Relaxed structures: Na2CdOTe

In Na2CdOTe, every Cd atom was replaced by Zn or Pb. Each began in the structure of Na2CdOTe, and the atoms and the lattice relaxed within its symmetry.

Na2CdOTe (P4/mmm), relaxed in PBEsol (VASP) (doubtful: two programs disagree under PBEsol):
{"group": "P4/mmm", "cell": {"a": 4.63, "c": 4.48}, "sites": [["Cd", "1a", 0, 0, 0], ["Na", "2e", 0, 0.5, 0.5], ["O", "1b", 0, 0, 0.5], ["Te", "1c", 0.5, 0.5, 0]]}

Na2CdOTe (P4/mmm), relaxed in vdW-DF2 (VASP):
{"group": "P4/mmm", "cell": {"a": 4.767, "c": 4.684}, "sites": [["Cd", "1a", 0, 0, 0], ["Na", "2e", 0, 0.5, 0.5], ["O", "1b", 0, 0, 0.5], ["Te", "1c", 0.5, 0.5, 0]]}

Na2ZnOTe (P4/mmm), unstable to distortion according to a learned potential, relaxed in PBEsol (VASP):
{"group": "P4/mmm", "cell": {"a": 4.766, "c": 3.955}, "sites": [["Na", "2e", 0, 0.5, 0.5], ["O", "1b", 0, 0, 0.5], ["Te", "1c", 0.5, 0.5, 0], ["Zn", "1a", 0, 0, 0]]}

Na2ZnOTe (P4/mmm), unstable to distortion according to a learned potential, relaxed in vdW-DF2 (VASP):
{"group": "P4/mmm", "cell": {"a": 4.903, "c": 4.126}, "sites": [["Na", "2e", 0, 0.5, 0.5], ["O", "1b", 0, 0, 0.5], ["Te", "1c", 0.5, 0.5, 0], ["Zn", "1a", 0, 0, 0]]}

Na2PbOTe (P4/mmm), unstable to distortion according to a learned potential, relaxed in PBEsol (VASP):
{"group": "P4/mmm", "cell": {"a": 4.684, "c": 4.949}, "sites": [["Na", "2e", 0, 0.5, 0.5], ["O", "1b", 0, 0, 0.5], ["Pb", "1a", 0, 0, 0], ["Te", "1c", 0.5, 0.5, 0]]}

Na2PbOTe (P4/mmm), unstable to distortion according to a learned potential, relaxed in vdW-DF2 (VASP):
{"group": "P4/mmm", "cell": {"a": 4.838, "c": 5.149}, "sites": [["Na", "2e", 0, 0.5, 0.5], ["O", "1b", 0, 0, 0.5], ["Pb", "1a", 0, 0, 0], ["Te", "1c", 0.5, 0.5, 0]]}

Na2PbOTe (P4/mmm), held on the lattice of Na2CdOTe, relaxed in r2SCAN (VASP) (doubtful: two programs disagree under PBEsol):
{"group": "P4/mmm", "cell": {"a": 4.641, "c": 4.491}, "sites": [["Na", "2e", 0, 0.5, 0.5], ["O", "1b", 0, 0, 0.5], ["Pb", "1a", 0, 0, 0], ["Te", "1c", 0.5, 0.5, 0]]}

Na2PbOTe (P4/mmm), held on the lattice of Na2CdOTe, relaxed in PBEsol (VASP) (doubtful: two programs disagree under PBEsol):
{"group": "P4/mmm", "cell": {"a": 4.63, "c": 4.48}, "sites": [["Na", "2e", 0, 0.5, 0.5], ["O", "1b", 0, 0, 0.5], ["Pb", "1a", 0, 0, 0], ["Te", "1c", 0.5, 0.5, 0]]}

Na2PbOTe (P4/mmm), held on the lattice of Na2CdOTe, relaxed in vdW-DF2 (VASP):
{"group": "P4/mmm", "cell": {"a": 4.767, "c": 4.684}, "sites": [["Na", "2e", 0, 0.5, 0.5], ["O", "1b", 0, 0, 0.5], ["Pb", "1a", 0, 0, 0], ["Te", "1c", 0.5, 0.5, 0]]}
